Relaxed structures: Pd2Au4In3

Films of Pd2Au4In3 with (001) faces were cut to different thicknesses. Each has the bulk's composition, and bare surfaces. Indices refer to the conventional cell of the ordered crystal (C2/c). The in-plane lattice was held at the bulk's, and all atoms relaxed.

Pd2Au4In3 (C2/c), relaxed in PBEsol:
{"group": "C2/c", "cell": {"a": 12.837, "b": 9.714, "c": 5.163, "beta": 96.88}, "sites": [["Au", "8f", 0.0506, 0.3641, 0.0226], ["Au", "8f", 0.219, 0.127, 0.8697], ["In", "4e", 0, 0.1073, 0.75], ["In", "8f", 0.169, 0.3781, 0.5811], ["Pd", "8f", 0.1148, 0.132, 0.3273]]}

The (001) surface of Pd2Au4In3 (C2/c), 5.1 Å film, relaxed in r2SCAN:
18
Lattice="8.0664 0.0525 0 -2.1869 7.7645 0 0 0 17.8512" pbc="T T F"
In 1.227 4.599 7.275
In 5.402 2.391 7.403
In 5.008 7.381 7.435
Au 2.699 2.165 7.577
Au 3.891 4.825 7.631
Au 6.67 4.879 7.582
Au 2.189 7.32 7.617
Pd -0.047 2.116 7.96
Pd -0.496 7.4 8.193
Pd 5.84 0.82 9.659
Pd 5.391 6.104 9.891
Au 3.155 0.899 10.234
Au 1.453 3.395 10.22
Au 6.74 3.393 10.269
Au 2.645 6.055 10.275
In 0.336 0.839 10.416
In -0.058 5.829 10.448
In 4.117 3.621 10.576

The (001) surface of Pd2Au4In3 (C2/c), 5.1 Å film, relaxed in PBEsol:
18
Lattice="8.0509 0.0229 0 -2.211 7.7414 0 0 0 17.8512" pbc="T T F"
In 1.185 4.613 7.303
In 4.932 7.331 7.444
In 5.356 2.351 7.462
Au 2.657 2.17 7.614
Au 6.619 4.831 7.643
Au 3.842 4.78 7.747
Au 2.131 7.305 7.693
Pd -0.067 2.106 7.968
Pd -0.554 7.388 8.155
Pd 5.858 0.779 9.697
Pd 5.371 6.062 9.883
Au 1.462 3.387 10.105
Au 3.173 0.863 10.158
Au 6.736 3.359 10.209
Au 2.647 5.997 10.237
In 0.372 0.836 10.407
In -0.052 5.816 10.389
In 4.119 3.555 10.548

The (001) surface of Pd2Au4In3 (C2/c), 7.6 Å film, relaxed in r2SCAN:
27
Lattice="8.0664 0.0525 0 -2.1869 7.7645 0 0 0 20.3967" pbc="T T F"
Au 2.981 2.17 6.633
In 5.355 3.478 6.81
Au 5.201 0.65 6.985
Pd -0.545 1.958 7.716
In 5.234 7.029 7.703
Au -0.828 5.126 7.877
Pd 1.784 0.262 8.146
In 1.677 6.321 8.09
Au 1.462 3.549 8.477
Au 3.887 4.924 8.957
In 3.537 1.982 9.564
Au 5.997 3.205 9.745
Pd 5.689 0.209 9.86
In 0.237 1.152 10.198
Pd 5.886 6.18 10.536
Au 0.613 7.255 10.652
In 0.119 4.552 10.833
Au 2.849 5.705 11.44
Au 2.201 2.993 11.92
Pd 7.02 2.444 12.251
In 4.805 3.969 12.307
Au 4.351 1.23 12.52
Pd 1.229 0.623 12.681
In 4.498 7.583 12.694
Au -1.621 5.782 13.412
In 1.053 6.714 13.586
Au 0.454 4.07 13.764

The (001) surface of Pd2Au4In3 (C2/c), 7.6 Å film, relaxed in PBEsol:
27
Lattice="8.0509 0.0229 0 -2.211 7.7414 0 0 0 20.3967" pbc="T T F"
Au 2.944 2.167 6.701
In 5.347 3.452 6.834
Au 5.16 0.666 7.104
Pd -0.521 1.942 7.71
In 5.179 6.981 7.729
Au -0.855 5.107 8
Pd 1.78 0.22 8.155
In 1.669 6.282 8.2
Au 1.445 3.528 8.543
Au 3.884 4.852 8.991
In 3.544 1.934 9.534
Au 6.007 3.129 9.716
Pd 5.701 0.202 9.903
In 0.26 1.182 10.198
Pd 5.86 6.16 10.494
Au 0.536 7.244 10.681
In 0.071 4.546 10.863
Au 2.78 5.682 11.405
Au 2.185 2.972 11.854
Pd 6.964 2.399 12.242
In 4.769 3.951 12.196
Au 4.34 1.2 12.397
Pd 1.207 0.643 12.686
In 4.466 7.517 12.667
Au -1.595 5.747 13.293
In 1.03 6.7 13.563
Au 0.461 4.034 13.696

The (001) surface of Pd2Au4In3 (C2/c), 10.2 Å film, relaxed in r2SCAN:
36
Lattice="8.0664 0.0525 0 -2.1869 7.7645 0 0 0 22.9423" pbc="T T F"
Au 2.923 2.001 6.572
In 5.34 3.346 6.713
Au 5.16 0.542 6.958
In 5.204 6.959 7.637
Pd 7.458 1.907 7.786
Au -0.921 5.008 7.928
In 1.615 6.237 8.094
Pd 1.716 0.163 8.189
Au 1.423 3.479 8.352
Au 3.904 4.775 8.803
In 3.495 1.876 9.424
Pd 5.697 0.182 9.848
Au 5.957 3.056 9.824
In 0.227 1.124 10.325
Pd 5.785 6.136 10.49
In 0.04 4.534 10.718
Au 0.443 7.267 10.764
Au 2.765 5.667 11.229
Au 2.044 2.955 11.713
Au 4.365 1.356 12.178
In 4.769 4.089 12.224
Pd 7.09 2.539 12.452
In 4.582 7.499 12.617
Pd 1.298 0.676 13.094
Au -1.149 5.566 13.118
In 1.313 6.747 13.518
Au 0.904 3.848 14.139
Au 3.385 5.144 14.591
Pd 5.279 0.695 14.753
In 3.193 2.386 14.848
Au 5.73 3.615 15.015
Pd 5.417 6.768 15.156
In -0.396 1.664 15.305
Au 1.835 0.316 15.984
In -0.532 5.277 16.229
Au 1.885 6.622 16.371

The (001) surface of Pd2Au4In3 (C2/c), 10.2 Å film, relaxed in PBEsol:
36
Lattice="8.0509 0.0229 0 -2.211 7.7414 0 0 0 22.9423" pbc="T T F"
Au 2.849 1.953 6.671
In 5.29 3.28 6.79
Au 5.098 0.514 7.061
In 5.13 6.859 7.658
Pd 7.44 1.826 7.807
Au -0.961 4.94 8.045
Pd 1.678 0.076 8.241
In 1.58 6.165 8.23
Au 1.39 3.413 8.486
Au 3.874 4.693 8.896
In 3.492 1.788 9.424
Pd 5.702 0.108 9.844
Au 5.951 2.962 9.83
In 0.223 1.137 10.343
Pd 5.778 6.11 10.461
In 0 4.499 10.8
Au 0.374 7.24 10.83
Au 2.703 5.636 11.257
Au 2.065 2.935 11.685
Au 4.394 1.331 12.113
In 4.768 4.072 12.142
Pd 7.041 2.483 12.481
In 4.545 7.434 12.599
Pd 1.277 0.721 13.098
Au -1.183 5.609 13.112
In 1.276 6.783 13.518
Au 0.894 3.878 14.046
Au 3.377 5.158 14.456
Pd 5.301 0.753 14.701
In 3.188 2.406 14.712
Au 5.729 3.63 14.898
Pd 5.379 6.768 15.135
In -0.362 1.712 15.284
Au 1.88 0.315 15.881
In -0.522 5.291 16.153
Au 1.919 6.618 16.271
